Relaxed structures: Mn3Pt7

In Mn3Pt7, the spins of the Mn atoms were started parallel, alternating in sign from one plane of Mn to the next, or absent. The atoms, the lattice and the sizes of the moments relaxed in each state.

Mn3Pt7 (C2/m), spins ferromagnetic, relaxed in r2SCAN (VASP):
{"group": "C2/m", "cell": {"a": 14.209, "b": 3.928, "c": 5.509, "beta": 102.24}, "sites": [["Mn", "2a", 0, 0, 0], ["Mn", "4i", 0.1962, 0, 0.6092], ["Pt", "2c", 0, 0, 0.5], ["Pt", "4i", 0.0988, 0.5, 0.8051], ["Pt", "4i", 0.1038, 0.5, 0.3089], ["Pt", "4i", 0.2023, 0, 0.1098]]}

Mn3Pt7 (C2/m), spins ferromagnetic, relaxed in PBEsol (VASP):
{"group": "C2/m", "cell": {"a": 14.022, "b": 3.877, "c": 5.444, "beta": 102.23}, "sites": [["Mn", "2a", 0, 0, 0], ["Mn", "4i", 0.1971, 0, 0.6108], ["Pt", "2c", 0, 0, 0.5], ["Pt", "4i", 0.0982, 0.5, 0.8064], ["Pt", "4i", 0.1047, 0.5, 0.312], ["Pt", "4i", 0.2026, 0, 0.1126]]}

Mn3Pt7 (C2/m), spins alternating (010) planes, relaxed in r2SCAN (VASP):
{"group": "C2/m", "cell": {"a": 14.158, "b": 3.921, "c": 5.528, "beta": 102.23}, "sites": [["Mn", "2a", 0, 0, 0], ["Mn", "4i", 0.1979, 0, 0.605], ["Pt", "2c", 0, 0, 0.5], ["Pt", "4i", 0.099, 0.5, 0.8034], ["Pt", "4i", 0.1036, 0.5, 0.3056], ["Pt", "4i", 0.2018, 0, 0.106]]}

Mn3Pt7 (C2/m), spins alternating (010) planes, relaxed in PBEsol (VASP):
{"group": "C2/m", "cell": {"a": 13.95, "b": 3.868, "c": 5.454, "beta": 101.82}, "sites": [["Mn", "2a", 0, 0, 0], ["Mn", "4i", 0.2007, 0, 0.6036], ["Pt", "2c", 0, 0, 0.5], ["Pt", "4i", 0.0983, 0.5, 0.8038], ["Pt", "4i", 0.1043, 0.5, 0.308], ["Pt", "4i", 0.2015, 0, 0.1066]]}

Mn3Pt7 (C2/m), no spin, relaxed in r2SCAN (VASP):
{"group": "C2/m", "cell": {"a": 13.903, "b": 3.77, "c": 5.442, "beta": 101.19}, "sites": [["Mn", "2a", 0, 0, 0], ["Mn", "4i", 0.2114, 0, 0.5816], ["Pt", "2c", 0, 0, 0.5], ["Pt", "4i", 0.0976, 0.5, 0.8044], ["Pt", "4i", 0.1041, 0.5, 0.3078], ["Pt", "4i", 0.2009, 0, 0.1088]]}

Mn3Pt7 (C2/m), no spin, relaxed in PBEsol (VASP):
{"group": "C2/m", "cell": {"a": 13.777, "b": 3.76, "c": 5.397, "beta": 101.2}, "sites": [["Mn", "2a", 0, 0, 0], ["Mn", "4i", 0.2101, 0, 0.5845], ["Pt", "2c", 0, 0, 0.5], ["Pt", "4i", 0.0977, 0.5, 0.8043], ["Pt", "4i", 0.1041, 0.5, 0.3074], ["Pt", "4i", 0.201, 0, 0.1092]]}
